Computed properties of Au4CuIn (P3m1)

Au4CuIn was derived from Ag4CuIn (P3m1; itself made from Ag by substitution) by replacing Ag by Au.

Structure relaxed by PBEsol in our DFT code. Relaxed separately: the machine-learned potential SevenNet-0.

Computing times, on virtual CPUs of a shared AMD EPYC server
Method | k-points | One run
PBEsol (our DFT code) | 14×14×3 | 52 s on 1 CPU
r2SCAN (our DFT code) | 14×14×3 | 44 s on 1 CPU
MS1 (VASP) | 14×14×3 | not given
HSEsol (our DFT code) | 11×11×3 | 52 s on 6 CPUs
HSE06 (our DFT code) | 11×11×3 | 47 s on 6 CPUs
SevenNet-0 | n/a | under 1 s on 1 CPU
One run is the wall time to compute the 6-atom cell from scratch, at fixed geometry with those k-points, plus any analysis of its bands, orbitals and charges, which differs between methods.

PBEsol: This metal's shear constants change too much with the k-mesh or smearing to give. The plasma energy is the unscreened one, from the bands' slopes on the Fermi surface, which was sampled on a fine grid of its own, and not on the k-mesh. It is not the plasmon's energy, which is shifted by transitions between bands. Among metals that have been measured, Drude fits to optical data mostly come within 10% of such values for simple and noble metals. They are up to about 40% lower for transition metals and their compounds, and lower still for strongly correlated ones. The mean over directions is a root mean square. Spin-orbit coupling can matter with Au: in tests on metals with 5d elements, it lowered the plasma energy by 5% typically and 17% at most. The product ρλ of resistivity and mean free path follows from the Fermi surface alone, which was sampled on a fine grid of its own, and not on the k-mesh. It assumes one mean free path λ for all electrons, and gives neither ρ nor λ by itself. The smaller it is, the less resistivity a thin film's or wire's surfaces add. As a guide to real films it is rough: among metals that have been measured, fits to resistivity against thickness match it for some, and are larger for most, at times tenfold. The mean over directions is a harmonic one. Spin-orbit coupling can matter with Au: in tests on W and Pt, it raised ρλ by 10 to 25%.

data_Au4CuIn
_symmetry_space_group_name_H-M 'P3m1'
_symmetry_Int_Tables_number 156
_cell_length_a 2.946
_cell_length_b 2.946
_cell_length_c 13.523
_cell_angle_alpha 90
_cell_angle_beta 90
_cell_angle_gamma 120
loop_
_atom_site_label
_atom_site_fract_x
_atom_site_fract_y
_atom_site_fract_z
Cu1 0.3333 0.6667 0.7456
Au1 0.3333 0.6667 0.079
Au2 0.6667 0.3333 0.2524
Au3 0.3333 0.6667 0.4238
Au4 0.6667 0.3333 0.5966
In1 0.6667 0.3333 0.9026

At 0 K, PBEsol finds an imaginary vibration in a supercell of 300 atoms, which may only come from too few k-points. In PBEsol it is unstable against its elements.

Property | Method and value
Formation energy (eV/atom) | PBEsol gives 0.047, SevenNet-0 gives 0.039
Volume per atom (Å³) | PBEsol gives 16.94, SevenNet-0 gives 18.01
Drude plasma energy (mean over directions), in eV | PBEsol gives 6.75
Resistivity times mean free path, ρλ (mean over directions), in 10⁻¹⁶ Ω m² | PBEsol gives 11.5

It has no band gap in PBEsol. It has none in HSEsol or HSE06 either.